Relaxed structures: Zr4MoIr3

In Zr4MoIr3, one Ir atom in 12 (site 2 of 2) was replaced by Fe, Co or Ru. All runs used one cell of 32 atoms, in which the atoms and the lattice relaxed.

Fe substituting for Ir (site 2 of 2) in Zr4MoIr3 (I4/mmm), 1 in 12, spin-polarized, relaxed in r2SCAN:
{"group": "I4mm", "cell": {"a": 6.621, "c": 25.971}, "sites": [["Fe", "2a", 0, 0, 0.3749], ["Ir", "2a", 0, 0, 0.125], ["Ir", "2a", 0, 0, 0.2502], ["Ir", "2a", 0, 0, 0.6254], ["Ir", "2a", 0, 0, 0.7503], ["Ir", "2a", 0, 0, 0.8751], ["Ir", "4b", 0, 0.5, 0.1249], ["Ir", "4b", 0, 0.5, 0.3749], ["Ir", "4b", 0, 0.5, 0.4999], ["Mo", "2a", 0, 0, 0.0001], ["Mo", "2a", 0, 0, 0.5005], ["Mo", "4b", 0, 0.5, 0.2498], ["Zr", "8c", 0.2483, 0.2483, 0.437], ["Zr", "8c", 0.2486, 0.2486, 0.3129], ["Zr", "8c", 0.2497, 0.2497, 0.0623], ["Zr", "8c", 0.2498, 0.2498, 0.6876]]}

Fe substituting for Ir (site 2 of 2) in Zr4MoIr3 (I4/mmm), 1 in 12, spin-polarized, relaxed in PBEsol:
{"group": "I4mm", "cell": {"a": 6.565, "c": 25.719}, "sites": [["Fe", "2a", 0, 0, 0.3747], ["Ir", "2a", 0, 0, 0.1249], ["Ir", "2a", 0, 0, 0.2504], ["Ir", "2a", 0, 0, 0.6251], ["Ir", "2a", 0, 0, 0.7506], ["Ir", "2a", 0, 0, 0.8751], ["Ir", "4b", 0, 0.5, 0.125], ["Ir", "4b", 0, 0.5, 0.3749], ["Ir", "4b", 0, 0.5, 0.4998], ["Mo", "2a", 0, 0, 0.5001], ["Mo", "2a", 0, 0, 0.9997], ["Mo", "4b", 0, 0.5, 0.2501], ["Zr", "8c", 0.248, 0.248, 0.437], ["Zr", "8c", 0.2482, 0.2482, 0.313], ["Zr", "8c", 0.2497, 0.2497, 0.0623], ["Zr", "8c", 0.2497, 0.2497, 0.6876]]}

Co substituting for Ir (site 2 of 2) in Zr4MoIr3 (I4/mmm), 1 in 12, spin-polarized, relaxed in r2SCAN:
{"group": "I4mm", "cell": {"a": 6.623, "c": 25.988}, "sites": [["Co", "2a", 0, 0, 0.3757], ["Ir", "2a", 0, 0, 0.125], ["Ir", "2a", 0, 0, 0.2501], ["Ir", "2a", 0, 0, 0.6252], ["Ir", "2a", 0, 0, 0.7504], ["Ir", "2a", 0, 0, 0.8751], ["Ir", "4b", 0, 0.5, 0.0001], ["Ir", "4b", 0, 0.5, 0.1248], ["Ir", "4b", 0, 0.5, 0.3749], ["Mo", "2a", 0, 0, 0], ["Mo", "2a", 0, 0, 0.5005], ["Mo", "4b", 0, 0.5, 0.2497], ["Zr", "8c", 0.2483, 0.2483, 0.4371], ["Zr", "8c", 0.2487, 0.2487, 0.3127], ["Zr", "8c", 0.2495, 0.2495, 0.0624], ["Zr", "8c", 0.2497, 0.2497, 0.6874]]}

Co substituting for Ir (site 2 of 2) in Zr4MoIr3 (I4/mmm), 1 in 12, spin-polarized, relaxed in PBEsol:
{"group": "I4mm", "cell": {"a": 6.568, "c": 25.692}, "sites": [["Co", "2a", 0, 0, 0.3757], ["Ir", "2a", 0, 0, 0.1247], ["Ir", "2a", 0, 0, 0.2506], ["Ir", "2a", 0, 0, 0.6251], ["Ir", "2a", 0, 0, 0.7507], ["Ir", "2a", 0, 0, 0.8751], ["Ir", "4b", 0, 0.5, 0.1251], ["Ir", "4b", 0, 0.5, 0.3748], ["Ir", "4b", 0, 0.5, 0.4996], ["Mo", "2a", 0, 0, 0.4999], ["Mo", "2a", 0, 0, 0.9995], ["Mo", "4b", 0, 0.5, 0.2502], ["Zr", "8c", 0.2481, 0.2481, 0.4368], ["Zr", "8c", 0.2483, 0.2483, 0.313], ["Zr", "8c", 0.2498, 0.2498, 0.0623], ["Zr", "8c", 0.2498, 0.2498, 0.6876]]}

Ru substituting for Ir (site 2 of 2) in Zr4MoIr3 (I4/mmm), 1 in 12, relaxed in r2SCAN:
{"group": "I4mm", "cell": {"a": 6.622, "c": 26.006}, "sites": [["Ir", "2a", 0, 0, 0.1249], ["Ir", "2a", 0, 0, 0.2499], ["Ir", "2a", 0, 0, 0.6251], ["Ir", "2a", 0, 0, 0.7501], ["Ir", "2a", 0, 0, 0.875], ["Ir", "4b", 0, 0.5, 0.0001], ["Ir", "4b", 0, 0.5, 0.125], ["Ir", "4b", 0, 0.5, 0.375], ["Mo", "2a", 0, 0, 0.0001], ["Mo", "2a", 0, 0, 0.5004], ["Mo", "4b", 0, 0.5, 0.2498], ["Ru", "2a", 0, 0, 0.3746], ["Zr", "8c", 0.2492, 0.2492, 0.4375], ["Zr", "8c", 0.2494, 0.2494, 0.3125], ["Zr", "8c", 0.2498, 0.2498, 0.0625], ["Zr", "8c", 0.2499, 0.2499, 0.6875]]}

Ru substituting for Ir (site 2 of 2) in Zr4MoIr3 (I4/mmm), 1 in 12, relaxed in PBEsol:
{"group": "I4mm", "cell": {"a": 6.571, "c": 25.769}, "sites": [["Ir", "2a", 0, 0, 0.1248], ["Ir", "2a", 0, 0, 0.2499], ["Ir", "2a", 0, 0, 0.625], ["Ir", "2a", 0, 0, 0.7501], ["Ir", "2a", 0, 0, 0.8751], ["Ir", "4b", 0, 0.5, 0.0001], ["Ir", "4b", 0, 0.5, 0.1251], ["Ir", "4b", 0, 0.5, 0.3749], ["Mo", "2a", 0, 0, 0.5004], ["Mo", "2a", 0, 0, 0], ["Mo", "4b", 0, 0.5, 0.2499], ["Ru", "2a", 0, 0, 0.3747], ["Zr", "8c", 0.2492, 0.2492, 0.4374], ["Zr", "8c", 0.2493, 0.2493, 0.3126], ["Zr", "8c", 0.2498, 0.2498, 0.0625], ["Zr", "8c", 0.2499, 0.2499, 0.6875]]}
